Tetragonal Ga2Al2B3Sb7 from first principles

Ga2Al2B3Sb7 was derived from Ga2Al2B3As7 (I-4m2; itself made from AlAs by substitution) by replacing As by Sb.

Our DFT code relaxed the cell in r2SCAN, with our DFT code's soft PAW datasets, plane waves to 500 eV, Gaussian smearing of 0.02 eV. That geometry also served for the hybrid HSE06 (our DFT code).

Computing times, on virtual CPUs of a shared AMD EPYC server
Method | k-points | One run
r2SCAN (our DFT code) | 7×7×7 | 3.5 min on 2 CPUs
rMGGAC (VASP) | 7×7×7 | not given
r2SCAN+D3(BJ)-ATM (our DFT code) | 7×7×7 | 65 s on 1 CPU
HSE06 (our DFT code) | 4×4×4 | 2.9 min on 4 CPUs
r2SCAN0+SOC (our DFT code) | 4×4×4 | 5.5 min on 16 CPUs
One run is the wall time to compute the 14-atom cell from scratch, at fixed geometry with those k-points, plus any analysis of its bands, orbitals and charges, which differs between methods.

Spin-orbit coupling is left out of the properties listed below, though the crystal holds Sb. For the thermal conductivity, force constants were fitted to randomly displaced supercells, with k-meshes of their own, for the phonons' Boltzmann equation with three-phonon, four-phonon and isotope scattering. The crystal is perfect, ordered and at its 0 K volume, and conduction and scattering by electrons are left out. With r2SCAN or PBEsol, half of about 90 measured crystals came within a fifth and nine in ten within a factor of 2, not counting the softest and most anharmonic, for which no value is given. Where a gap was too narrow for Born charges, long-range dipole forces are left out, which in tests changed a value by up to about 10%. A random alloy can conduct several times less than an ordered one, and tens of times less if its masses differ widely. A learned potential lacks long-range dipole forces, and is typically 10 to 25% from DFT.

Method | Band gap (eV) | Formation energy (eV/atom) | Volume per atom (Å³) | Mean lattice thermal conductivity at 300 K (W/(m K))
r2SCAN | 0.18 | 0.154 | 24.14 | 28.2
HSE06 | 0.58 | n/a | n/a | n/a

The r2SCAN gap is so narrow that the bands may be crossed or inverted. r2SCAN0 typically makes a semiconductor's gap 0.7 eV too wide. The hybrid r2SCAN0+SOC in our DFT code disagrees on the band gap, giving 1.09 eV.

At 0 K, r2SCAN finds no imaginary vibration at the zone centre. In r2SCAN it is unstable against its elements.

Tetragonal, I-4m2 (No. 119), with a = 4.048 Å, c = 41.261 Å
B 2a (0, 0, 0), 4e (0, 0, 0.1392)
Al 4e (0, 0, 0.2898)
Ga 4e (0, 0, 0.4303)
Sb 4f (0, 1/2, 0.0304), 4f (1/2, 0, 0.1089), 4f (0, 1/2, 0.1698), 2d (1/2, 0, 1/4)